Relaxed structures: BaAu2Ga2

Superlattices of BaAu2Ga2 and BaAu2Al2 were built with (100) interfaces. Each has n planes of Ga and then n of Al, and n was varied. Each stands free: its atoms and lattice relaxed, so the two kinds of layer share one in-plane lattice. The two pure crystals are given unstrained, in the same structure.

BaAu2Ga2 (P4/nmm), relaxed in PBEsol (VASP):
{"group": "P4/nmm", "origin": 2, "cell": {"a": 4.605, "c": 10.414}, "sites": [["Au", "2a", 0.25, 0.75, 0], ["Au", "2c", 0.25, 0.25, 0.3739], ["Ba", "2c", 0.25, 0.25, 0.7472], ["Ga", "2b", 0.25, 0.75, 0.5], ["Ga", "2c", 0.25, 0.25, 0.1228]]}

BaAu2Ga2 (P4/nmm), relaxed in WC (Quantum ESPRESSO):
{"group": "P4/nmm", "origin": 2, "cell": {"a": 4.613, "c": 10.438}, "sites": [["Au", "2a", 0.25, 0.75, 0], ["Au", "2c", 0.25, 0.25, 0.374], ["Ba", "2c", 0.25, 0.25, 0.7473], ["Ga", "2b", 0.25, 0.75, 0.5], ["Ga", "2c", 0.25, 0.25, 0.1228]]}

BaAu2Ga2 (P4/nmm), relaxed in rSCAN (VASP):
{"group": "P4/nmm", "origin": 2, "cell": {"a": 4.655, "c": 10.537}, "sites": [["Au", "2a", 0.25, 0.75, 0], ["Au", "2c", 0.25, 0.25, 0.3748], ["Ba", "2c", 0.25, 0.25, 0.7473], ["Ga", "2b", 0.25, 0.75, 0.5], ["Ga", "2c", 0.25, 0.25, 0.121]]}

BaAu2AlGa (Pmm2), 1 + 1 superlattice, relaxed in PBEsol (VASP):
{"group": "Pmm2", "cell": {"a": 4.594, "b": 4.596, "c": 10.459}, "sites": [["Al", "1a", 0, 0, 0.5004], ["Al", "1b", 0, 0.5, 0.8794], ["Au", "1a", 0, 0, 0.9973], ["Au", "1b", 0, 0.5, 0.6279], ["Au", "1c", 0.5, 0, 0.3764], ["Au", "1d", 0.5, 0.5, 0.9975], ["Ba", "1b", 0, 0.5, 0.2492], ["Ba", "1c", 0.5, 0, 0.749], ["Ga", "1c", 0.5, 0, 0.1225], ["Ga", "1d", 0.5, 0.5, 0.5004]]}

BaAu2AlGa (Pmm2), 1 + 1 superlattice, relaxed in WC (Quantum ESPRESSO):
{"group": "Pmm2", "cell": {"a": 4.605, "b": 4.607, "c": 10.482}, "sites": [["Al", "1a", 0, 0, 0.5004], ["Al", "1b", 0, 0.5, 0.8794], ["Au", "1a", 0, 0, 0.9973], ["Au", "1b", 0, 0.5, 0.6278], ["Au", "1c", 0.5, 0, 0.3766], ["Au", "1d", 0.5, 0.5, 0.9974], ["Ba", "1b", 0, 0.5, 0.2493], ["Ba", "1c", 0.5, 0, 0.7488], ["Ga", "1c", 0.5, 0, 0.1226], ["Ga", "1d", 0.5, 0.5, 0.5004]]}

BaAu2AlGa (Pmm2), 1 + 1 superlattice, relaxed in rSCAN (VASP):
{"group": "Pmm2", "cell": {"a": 4.646, "b": 4.648, "c": 10.558}, "sites": [["Al", "1a", 0, 0, 0.4998], ["Al", "1b", 0, 0.5, 0.8808], ["Au", "1a", 0, 0, 0.9958], ["Au", "1b", 0, 0.5, 0.6274], ["Au", "1c", 0.5, 0, 0.3784], ["Au", "1d", 0.5, 0.5, 0.9965], ["Ba", "1b", 0, 0.5, 0.2491], ["Ba", "1c", 0.5, 0, 0.7485], ["Ga", "1c", 0.5, 0, 0.121], ["Ga", "1d", 0.5, 0.5, 0.5026]]}

BaAu2AlGa (P21/m), 2 + 2 superlattice, relaxed in PBEsol (VASP):
{"group": "P2_1/m", "cell": {"a": 9.198, "b": 4.593, "c": 10.462, "beta": 90.04}, "sites": [["Al", "2e", 0.3759, 0.75, 0.8776], ["Al", "2e", 0.3806, 0.25, 0.5037], ["Au", "2e", 0.1295, 0.25, 0.3797], ["Au", "2e", 0.1298, 0.75, 0.9957], ["Au", "2e", 0.3786, 0.25, 0.9962], ["Au", "2e", 0.3801, 0.75, 0.6301], ["Ba", "2e", 0.1171, 0.25, 0.7474], ["Ba", "2e", 0.3669, 0.75, 0.248], ["Ga", "2e", 0.1245, 0.25, 0.1198], ["Ga", "2e", 0.1316, 0.75, 0.5041]]}

BaAu2Al2 (P4/nmm), relaxed in PBEsol (VASP):
{"group": "P4/nmm", "origin": 2, "cell": {"a": 4.581, "c": 10.495}, "sites": [["Al", "2b", 0.25, 0.75, 0.5], ["Al", "2c", 0.25, 0.25, 0.122], ["Au", "2a", 0.25, 0.75, 0], ["Au", "2c", 0.25, 0.25, 0.3743], ["Ba", "2c", 0.25, 0.25, 0.7492]]}

BaAu2Al2 (P4/nmm), relaxed in rSCAN (VASP):
{"group": "P4/nmm", "origin": 2, "cell": {"a": 4.619, "c": 10.634}, "sites": [["Al", "2b", 0.25, 0.75, 0.5], ["Al", "2c", 0.25, 0.25, 0.1197], ["Au", "2a", 0.25, 0.75, 0], ["Au", "2c", 0.25, 0.25, 0.3755], ["Ba", "2c", 0.25, 0.25, 0.749]]}
